Relaxed structures: Si3N4

In Si3N4, one N atom in 16 (site 2 of 2) was replaced by C or S. All runs used one cell of 28 atoms, in which the atoms and the lattice relaxed.

S substituting for N (site 2 of 2) in Si3N4 (P63/m), 1 in 16, spin-polarized, relaxed in PBE (VASP):
{"group": "P-6", "cell": {"a": 7.78, "c": 5.956}, "sites": [["N", "1f", "2/3", "1/3", 0.5], ["N", "2h", "1/3", "2/3", 0.2522], ["N", "3j", 0.0433, 0.7104, 0], ["N", "3k", 0.0286, 0.6875, 0.5], ["N", "6l", 0.3126, 0.0264, 0.2585], ["S", "1e", "2/3", "1/3", 0], ["Si", "3j", 0.3499, 0.1458, 0], ["Si", "3k", 0.4061, 0.1766, 0.5], ["Si", "6l", 0.1756, 0.7667, 0.2558]]}
